Orthorhombic Zr8Co3Cu from first principles

The starting structure is Materials Project mp-1215345.

Method
VASP relaxed the atoms and the lattice in PBE, with PBE PAW potentials (Co, Cu, Zr_sv), a 520 eV cutoff, Gaussian smearing of 0.1 eV and 6×6×3 k-points along the computed cell's own vectors. The spins are collinear and spin–orbit coupling is left out, so no moment has an orbital part. An atom's moment is the part within a sphere round it, so the atoms' moments needn't add up to the cell's.

Computing times, on virtual CPUs of a shared Intel Xeon server
Method | k-points | Work | Runs | Total CPU time
PBE (VASP) | 6×6×3 | 1 cell of 12 atoms, relaxed | 7 | 10 h
A total includes any relaxation, mostly from another method's geometry, and further runs for band edges, spin states, other properties or references, whose cells and meshes can differ.

The PBE formation energy is against the pure elements, each relaxed by the same method, and has no fitted corrections. In a test on known compounds, such values lay typically 0.05 eV per atom from measured enthalpies, and over 0.18 in one case of ten. It doesn't show whether the crystal is stable against other compounds.

Results
Property | Method and value
Net spin moment of the 12-atom cell | PBE gives 0.00 μB
Formation energy | PBE gives −0.226 eV/atom
Volume | PBE gives 18.52 Å³ per atom

In PBE the state given has no atom with a moment of 0.1 μB or more, and no gap or one of under 0.1 eV. Its spins started with sizes of 2.5 μB on Co. The crystal was first relaxed from a start with parallel spins, and two other patterns of signs were then tried at that geometry. Both ended with much the same moments as the first. An order that wasn't tried may lie lower. The relaxation kept the symmetry of the atoms and their starting spins. Any distortions of under 0.02 Å were then averaged out.

Structure
The crystal is orthorhombic (C222). Its 12-atom cell in POSCAR format:
Zr8Co3Cu
1.0
2.6845 -4.5923 0
2.6845 4.5923 0
0 0 9.0119
Co Cu Zr
3 1 8
Direct
0 0 0.5
0 0 0
0.5 0.5 0.5
0.5 0.5 0
0 0.5 0.917
0.5 0 0.4169
0 0.5 0.5831
0.5 0 0.083
0.3311 0.1628 0.7423
0.8372 0.6689 0.2577
0.6689 0.8372 0.7423
0.1628 0.3311 0.2577

Spin moments in μB, in the same order of atoms:
PBE: 0.00 0.00 0.00 0.00 0.00 0.00 0.00 0.00 0.00 0.00 0.00 0.00